Relaxed structures: Sr4BaS5

In Sr4BaS5, every S atom was replaced by O or Te. Each began in the structure of Sr4BaS5, and the atoms and the lattice relaxed within its symmetry.

Sr4BaO5 (I4/mmm), relaxed in PBEsol (our DFT code):
{"group": "I4/mmm", "cell": {"a": 3.684, "c": 26.018}, "sites": [["Ba", "2a", 0, 0, 0], ["O", "2b", 0, 0, 0.5], ["O", "4e", 0, 0, 0.105], ["O", "4e", 0, 0, 0.2994], ["Sr", "4e", 0, 0, 0.2013], ["Sr", "4e", 0, 0, 0.3964]]}

Sr4BaTe5 (I4/mmm), relaxed in mBEEF (VASP):
{"group": "I4/mmm", "cell": {"a": 4.832, "c": 34.099}, "sites": [["Ba", "2a", 0, 0, 0], ["Sr", "4e", 0, 0, 0.2009], ["Sr", "4e", 0, 0, 0.3984], ["Te", "2b", 0, 0, 0.5], ["Te", "4e", 0, 0, 0.1026], ["Te", "4e", 0, 0, 0.2996]]}
